Relaxed structures: Cd3HgS3Se

A uniaxial stress strained Cd3HgS3Se along [001]. Positive strain is tensile. Indices refer to the conventional cell of the ordered crystal (Pm). The atoms and the rest of the lattice relaxed, so that the only stress is the imposed one.

Cd3HgS3Se (Pm), relaxed in PBEsol (VASP):
{"group": "Pm", "cell": {"a": 6.818, "b": 4.183, "c": 7.241, "beta": 90.03}, "sites": [["Cd", "1a", 0.4961, 0, 0.332], ["Cd", "1b", 0.5157, 0.5, 0.8339], ["Cd", "1b", 0.992, 0.5, 0.1772], ["Hg", "1a", 0.9945, 0, 0.6571], ["S", "1a", 0.1237, 0, 0.3288], ["S", "1a", 0.6205, 0, 0.6627], ["S", "1b", 0.6211, 0.5, 0.1703], ["Se", "1b", 0.1284, 0.5, 0.8381]]}

Cd3HgS3Se (Pm), -1.5% uniaxial strain along [001], relaxed in PBEsol (VASP):
{"group": "Pm", "cell": {"a": 6.842, "b": 4.214, "c": 7.132, "beta": 90.0}, "sites": [["Cd", "1a", 0.4948, 0, 0.6675], ["Cd", "1b", 0.5153, 0.5, 0.1652], ["Cd", "1b", 0.9914, 0.5, 0.8234], ["Hg", "1a", 0.9932, 0, 0.3432], ["S", "1a", 0.1244, 0, 0.6755], ["S", "1a", 0.6213, 0, 0.3337], ["S", "1b", 0.622, 0.5, 0.8255], ["Se", "1b", 0.1295, 0.5, 0.166]]}

Cd3HgS3Se (Pm), +1.5% uniaxial strain along [001], relaxed in PBEsol (VASP):
{"group": "Pm", "cell": {"a": 6.792, "b": 4.153, "c": 7.349, "beta": 90.06}, "sites": [["Cd", "1a", 0.4973, 0, 0.3319], ["Cd", "1b", 0.5162, 0.5, 0.8335], ["Cd", "1b", 0.9926, 0.5, 0.1772], ["Hg", "1a", 0.9958, 0, 0.657], ["S", "1a", 0.123, 0, 0.3324], ["S", "1a", 0.6197, 0, 0.6596], ["S", "1b", 0.6202, 0.5, 0.1668], ["Se", "1b", 0.1273, 0.5, 0.8415]]}

Cd3HgS3Se (Pm), +3% uniaxial strain along [001], relaxed in PBEsol (VASP):
{"group": "Pm", "cell": {"a": 6.765, "b": 4.124, "c": 7.458, "beta": 90.07}, "sites": [["Cd", "1a", 0.4985, 0, 0.332], ["Cd", "1b", 0.5166, 0.5, 0.8333], ["Cd", "1b", 0.9935, 0.5, 0.1772], ["Hg", "1a", 0.9969, 0, 0.6569], ["S", "1a", 0.1224, 0, 0.3356], ["S", "1a", 0.6188, 0, 0.657], ["S", "1b", 0.6193, 0.5, 0.1638], ["Se", "1b", 0.1261, 0.5, 0.8443]]}

Cd3HgS3Se (Pm), +3% uniaxial strain along [001], other dimensions held, relaxed in PBEsol (VASP):
{"group": "Pm", "cell": {"a": 6.818, "b": 4.183, "c": 7.458, "beta": 90.04}, "sites": [["Cd", "1a", 0.4983, 0, 0.3326], ["Cd", "1b", 0.5162, 0.5, 0.8338], ["Cd", "1b", 0.9937, 0.5, 0.1767], ["Hg", "1a", 0.9967, 0, 0.6566], ["S", "1a", 0.1223, 0, 0.3333], ["S", "1a", 0.6191, 0, 0.6594], ["S", "1b", 0.6197, 0.5, 0.1661], ["Se", "1b", 0.1259, 0.5, 0.8416]]}
